Monoclinic Bi2MoWN6 from first principles

This crystal was built from YMoN3 (Ama2) by replacing Y by Bi, then replacing 50% of the Mo by W in an ordered pattern.

How was it computed?
The geometry is from HSE06 (VASP, 520 eV cutoff) under symmetry constraints. Values from r2SCAN (VASP) and the machine-learned potential PET-OMat-S follow a separate relaxation.

Computing times, on virtual CPUs of a shared Intel Xeon server
Method | k-points | One run
HSE06 (VASP) | 3×2×2 | not given
r2SCAN (VASP) | 7×5×5 | not given
MS-PBEl (VASP) | 7×5×5 | not given
r2SCAN+rVV10 (VASP) | 7×5×5 | not given
PET-OMat-S | n/a | under 1 s on 1 CPU
PBEsol+DMFT (w2dynamics) | 10×6×6 | 15 min on 8 CPUs
One run is the wall time to compute the 10-atom cell from scratch, at fixed geometry with those k-points, plus any analysis of its bands, orbitals and charges, which differs between methods. Semilocal runs correct the energies, forces and stresses of HSE06 (VASP) for a coarse k-mesh, and a single run's time leaves them out. DMFT's k-points and times are for primitive cells, which can have fewer atoms, and one run covers its bands and all the iterations of its loop.

Spin-orbit coupling is left out of the properties listed below, though the crystal holds Bi and W. Optical values are for the mean permittivity over polarisations, from direct transitions, broadened by 0.1 eV or more, and lack excitons, local fields and phonons. They have a k-mesh of their own (12×8×8), which can leave them a few per cent off. For HSE06 they come from its own bands, often on a coarser mesh. The onset of absorption is not the band gap. In tests on known crystals, it was typically 23% too low in PBEsol and 8% too low in r2SCAN, but 9% too high with the hybrid HSE06. In tests on transparent crystals, the index at 589 nm was typically 11% too high in PBEsol and 6% too high in r2SCAN, and 3 or 4% off with the hybrid HSE06. The HSE06 k-mesh is coarse, which can put its gap about 0.1 eV off.

Where are the atoms?
The crystal is monoclinic (Pm). Its primitive cell in POSCAR format:
Bi2MoWN6
1.0
-3.763 0 0
0 -2.8879 -7.2342
0 -2.8567 7.222
N Bi W Mo
6 2 1 1
Direct
0.75 0.4349 0.3298
0.25 0.3345 0.4425
0.75 0.084 0.4799
0.25 0.4624 0.0684
0.75 0.6381 0.8832
0.25 0.8695 0.6166
0.75 0.1453 0.8067
0.25 0.8038 0.1471
0.75 0.3689 0.5461
0.25 0.5403 0.3613

Bi has 6 N at 2.22 to 2.93 Å; Mo has 5 N at 1.76 to 2.11 Å; W has 5 N at 1.81 to 2.08 Å.

What does the calculation predict?
Property | HSE06 | r2SCAN | PET-OMat-S
Band gap (eV) | 1.60 | 1.07 | n/a
Formation energy (eV/atom) | 0.155 | −0.005 | 0.047
Volume per atom (Å³) | 15.62 | 15.81 | 16.20
Onset of strong absorption (10 per μm), in eV | 2.36 | 1.73 | n/a
Reflectance at 589 nm (%) | 31.0 | 35.1 | n/a
Refractive index at 589 nm | 3.51 | 3.78 | n/a

In HSE06 the gap is indirect. Dynamical mean-field theory (PBEsol+DMFT in w2dynamics; U = 3.7 eV and J = 0.53 eV on Mo d; a static U of 6 eV on N p) describes the paramagnet at 600 K. Such results depend on U and J, and a gap is typically 0.6 eV off. The paramagnet is an insulator, whose states are 5% Mo d just below the gap and 54% just above. It has a gap of about 1.2 eV and no large unscreened d moment.

What is known of its stability?
At 0 K, PET-OMat-S finds no imaginary vibration in a supercell of 20 atoms. In HSE06 it is unstable against its elements.